Relaxed structures: YRh

In YRh at 4 GPa, every Y atom was replaced by Zr or Gd. Each began in the structure of YRh, and the atoms and the lattice relaxed at 4 GPa within its symmetry.

YRh (Pm-3m), at 4 GPa, relaxed in PBEsol (GPAW):
{"group": "Pm-3m", "cell": {"a": 3.352}, "sites": [["Rh", "1a", 0, 0, 0], ["Y", "1b", 0.5, 0.5, 0.5]]}

ZrRh (Pm-3m), at 4 GPa, relaxed in PBE (VASP):
{"group": "Pm-3m", "cell": {"a": 3.269}, "sites": [["Rh", "1a", 0, 0, 0], ["Zr", "1b", 0.5, 0.5, 0.5]]}

ZrRh (Pm-3m), at 4 GPa, relaxed in PBEsol (GPAW):
{"group": "Pm-3m", "cell": {"a": 3.233}, "sites": [["Rh", "1a", 0, 0, 0], ["Zr", "1b", 0.5, 0.5, 0.5]]}

GdRh (Pm-3m), at 4 GPa, spin-polarized, relaxed in PBE (VASP):
{"group": "Pm-3m", "cell": {"a": 3.423}, "sites": [["Gd", "1b", 0.5, 0.5, 0.5], ["Rh", "1a", 0, 0, 0]]}
